Relaxed structures: In2Ga3AlAs6

In In2Ga3AlAs6, one Ga atom in 6 (site 2 of 2) was replaced by Cd, Sn or Hg. All runs used one cell of 24 atoms, in which the atoms and the lattice relaxed.

Cd substituting for Ga (site 2 of 2) in In2Ga3AlAs6 (P-4m2), 1 in 6, relaxed in r2SCAN (VASP):
{"group": "I-42m", "cell": {"a": 5.821, "c": 35.417}, "sites": [["Al", "4d", 0, 0.5, 0.25], ["As", "8i", 0.2387, 0.2387, 0.4582], ["As", "8i", 0.2471, 0.2471, 0.133], ["As", "8i", 0.2486, 0.2486, 0.2888], ["Cd", "2a", 0, 0, 0], ["Ga", "2b", 0, 0, 0.5], ["Ga", "4e", 0, 0, 0.1723], ["Ga", "4e", 0, 0, 0.329], ["In", "8h", 0, 0.5, 0.0868]]}

Cd substituting for Ga (site 2 of 2) in In2Ga3AlAs6 (P-4m2), 1 in 6, relaxed in PBEsol (VASP):
{"group": "I-42m", "cell": {"a": 5.81, "c": 35.333}, "sites": [["Al", "4d", 0, 0.5, 0.25], ["As", "8i", 0.2398, 0.2398, 0.4585], ["As", "8i", 0.2471, 0.2471, 0.1328], ["As", "8i", 0.2484, 0.2484, 0.2891], ["Cd", "2a", 0, 0, 0], ["Ga", "2b", 0, 0, 0.5], ["Ga", "4e", 0, 0, 0.1722], ["Ga", "4e", 0, 0, 0.3292], ["In", "8h", 0, 0.5, 0.0866]]}

Sn substituting for Ga (site 2 of 2) in In2Ga3AlAs6 (P-4m2), 1 in 6, relaxed in r2SCAN (VASP):
{"group": "I-42m", "cell": {"a": 5.882, "c": 35.21}, "sites": [["Al", "4d", 0, 0.5, 0.25], ["As", "8i", 0.2356, 0.2356, 0.4576], ["As", "8i", 0.2482, 0.2482, 0.1335], ["As", "8i", 0.2493, 0.2493, 0.2885], ["Ga", "2b", 0, 0, 0.5], ["Ga", "4e", 0, 0, 0.1728], ["Ga", "4e", 0, 0, 0.328], ["In", "8h", 0, 0.5, 0.0884], ["Sn", "2a", 0, 0, 0]]}

Sn substituting for Ga (site 2 of 2) in In2Ga3AlAs6 (P-4m2), 1 in 6, relaxed in PBEsol (VASP):
{"group": "I-42m", "cell": {"a": 5.869, "c": 35.193}, "sites": [["Al", "4d", 0, 0.5, 0.25], ["As", "8i", 0.236, 0.236, 0.4576], ["As", "8i", 0.2483, 0.2483, 0.1334], ["As", "8i", 0.2492, 0.2492, 0.2888], ["Ga", "2b", 0, 0, 0.5], ["Ga", "4e", 0, 0, 0.1726], ["Ga", "4e", 0, 0, 0.3282], ["In", "8h", 0, 0.5, 0.0883], ["Sn", "2a", 0, 0, 0]]}

Hg substituting for Ga (site 2 of 2) in In2Ga3AlAs6 (P-4m2), 1 in 6, relaxed in r2SCAN (VASP):
{"group": "I-42m", "cell": {"a": 5.821, "c": 35.446}, "sites": [["Al", "4d", 0, 0.5, 0.25], ["As", "8i", 0.2383, 0.2383, 0.4581], ["As", "8i", 0.2471, 0.2471, 0.1331], ["As", "8i", 0.2486, 0.2486, 0.2888], ["Ga", "2b", 0, 0, 0.5], ["Ga", "4e", 0, 0, 0.1724], ["Ga", "4e", 0, 0, 0.329], ["Hg", "2a", 0, 0, 0], ["In", "8h", 0, 0.5, 0.087]]}

Hg substituting for Ga (site 2 of 2) in In2Ga3AlAs6 (P-4m2), 1 in 6, relaxed in PBEsol (VASP):
{"group": "I-42m", "cell": {"a": 5.811, "c": 35.352}, "sites": [["Al", "4d", 0, 0.5, 0.25], ["As", "8i", 0.2395, 0.2395, 0.4584], ["As", "8i", 0.2471, 0.2471, 0.1328], ["As", "8i", 0.2484, 0.2484, 0.2891], ["Ga", "2b", 0, 0, 0.5], ["Ga", "4e", 0, 0, 0.1722], ["Ga", "4e", 0, 0, 0.3292], ["Hg", "2a", 0, 0, 0], ["In", "8h", 0, 0.5, 0.0868]]}
